Relaxed structures: BiSb3STe5

In BiSb3STe5, one Te atom in 20 (site 1 of 5) was replaced by As or Se. All runs used one cell of 40 atoms, in which the atoms and the lattice relaxed.

BiSb3STe5 (R3m), relaxed in PBE+D3(BJ) (Quantum ESPRESSO):
{"group": "R3m", "cell": {"a": 4.236, "c": 58.543}, "sites": [["Bi", "3a", 0, 0, 0.2036], ["S", "3a", 0, 0, 0.6082], ["Sb", "3a", 0, 0, 0.2962], ["Sb", "3a", 0, 0, 0.6971], ["Sb", "3a", 0, 0, 0.8004], ["Te", "3a", 0, 0, 0.1039], ["Te", "3a", 0, 0, 0.3935], ["Te", "3a", 0, 0, 0.5002], ["Te", "3a", 0, 0, 0.9008], ["Te", "3a", 0, 0, 0.9961]]}

As substituting for Te (site 1 of 5) in BiSb3STe5 (R3m), 1 in 20, relaxed in PBE+D3(BJ) (Quantum ESPRESSO) (doubtful):
{"group": "R3m", "cell": {"a": 8.409, "c": 58.567}, "sites": [["As", "3a", 0, 0, 0.8951], ["Bi", "3a", 0, 0, 0.7954], ["Bi", "9b", 0.1687, 0.3375, 0.1311], ["S", "3a", 0, 0, 0.3919], ["S", "9b", 0.0004, 0.5002, 0.3919], ["Sb", "3a", 0, 0, 0.1988], ["Sb", "3a", 0, 0, 0.3007], ["Sb", "3a", 0, 0, 0.7031], ["Sb", "9b", 0.0009, 0.5004, 0.7036], ["Sb", "9b", 0.1667, 0.3333, 0.6355], ["Sb", "9b", 0.1748, 0.3496, 0.5353], ["Te", "3a", 0, 0, 0.0035], ["Te", "3a", 0, 0, 0.1001], ["Te", "3a", 0, 0, 0.5003], ["Te", "3a", 0, 0, 0.6057], ["Te", "9b", 0.0021, 0.5011, 0.0033], ["Te", "9b", 0.0034, 0.5017, 0.5002], ["Te", "9b", 0.0035, 0.5018, 0.8967], ["Te", "9b", 0.0036, 0.5018, 0.0992], ["Te", "9b", 0.0062, 0.5031, 0.605]]}

Se substituting for Te (site 1 of 5) in BiSb3STe5 (R3m), 1 in 20, relaxed in PBE+D3(BJ) (Quantum ESPRESSO) (doubtful):
{"group": "R3m", "cell": {"a": 8.448, "c": 58.45}, "sites": [["Bi", "3a", 0, 0, 0.7968], ["Bi", "9b", 0.1672, 0.3344, 0.1302], ["S", "3a", 0, 0, 0.3919], ["S", "9b", 0.0018, 0.5009, 0.3918], ["Sb", "3a", 0, 0, 0.2003], ["Sb", "3a", 0, 0, 0.3017], ["Sb", "3a", 0, 0, 0.7035], ["Sb", "9b", 0.1669, 0.3338, 0.037], ["Sb", "9b", 0.1671, 0.3342, 0.6359], ["Sb", "9b", 0.1701, 0.3402, 0.5336], ["Se", "3a", 0, 0, 0.893], ["Te", "3a", 0, 0, 0.0039], ["Te", "3a", 0, 0, 0.0996], ["Te", "3a", 0, 0, 0.5011], ["Te", "3a", 0, 0, 0.6063], ["Te", "9b", 0.0001, 0.5001, 0.8966], ["Te", "9b", 0.0003, 0.5001, 0.0994], ["Te", "9b", 0.002, 0.501, 0.0036], ["Te", "9b", 0.0046, 0.5023, 0.6058], ["Te", "9b", 0.1668, 0.3336, 0.8334]]}
